Relaxed structures: Ba2TiSnO6

In Ba2TiSnO6, one Sn atom in 4 was replaced by Ga, In or Bi. All runs used one cell of 40 atoms, in which the atoms and the lattice relaxed.

Ga substituting for Sn in Ba2TiSnO6 (Fm-3m), 1 in 4, relaxed in PBEsol (VASP):
{"group": "Pm-3m", "cell": {"a": 8.067}, "sites": [["Ba", "8g", 0.2463, 0.2463, 0.2463], ["Ga", "1a", 0, 0, 0], ["O", "6e", 0, 0, 0.254], ["O", "6f", 0.2562, 0.5, 0.5], ["O", "12h", 0, 0.2436, 0.5], ["Sn", "3c", 0, 0.5, 0.5], ["Ti", "1b", 0.5, 0.5, 0.5], ["Ti", "3d", 0, 0, 0.5]]}

In substituting for Sn in Ba2TiSnO6 (Fm-3m), 1 in 4, relaxed in PBEsol (VASP):
{"group": "Pm-3m", "cell": {"a": 8.123}, "sites": [["Ba", "8g", 0.2486, 0.2486, 0.2486], ["In", "1a", 0, 0, 0], ["O", "6e", 0, 0, 0.2642], ["O", "6f", 0.2569, 0.5, 0.5], ["O", "12h", 0, 0.2451, 0.5], ["Sn", "3c", 0, 0.5, 0.5], ["Ti", "1b", 0.5, 0.5, 0.5], ["Ti", "3d", 0, 0, 0.5]]}

Bi substituting for Sn in Ba2TiSnO6 (Fm-3m), 1 in 4, spin-polarized, relaxed in r2SCAN (VASP):
{"group": "Pm-3m", "cell": {"a": 8.193}, "sites": [["Ba", "8g", 0.2523, 0.2523, 0.2523], ["Bi", "1a", 0, 0, 0], ["O", "6e", 0, 0, 0.2659], ["O", "6f", 0.2567, 0.5, 0.5], ["O", "12h", 0, 0.2456, 0.5], ["Sn", "3c", 0, 0.5, 0.5], ["Ti", "1b", 0.5, 0.5, 0.5], ["Ti", "3d", 0, 0, 0.5]]}

Bi substituting for Sn in Ba2TiSnO6 (Fm-3m), 1 in 4, spin-polarized, relaxed in PBEsol (VASP):
{"group": "Pm-3m", "cell": {"a": 8.155}, "sites": [["Ba", "8g", 0.2523, 0.2523, 0.2523], ["Bi", "1a", 0, 0, 0], ["O", "6e", 0, 0, 0.2661], ["O", "6f", 0.2573, 0.5, 0.5], ["O", "12h", 0, 0.2448, 0.5], ["Sn", "3c", 0, 0.5, 0.5], ["Ti", "1b", 0.5, 0.5, 0.5], ["Ti", "3d", 0, 0, 0.5]]}
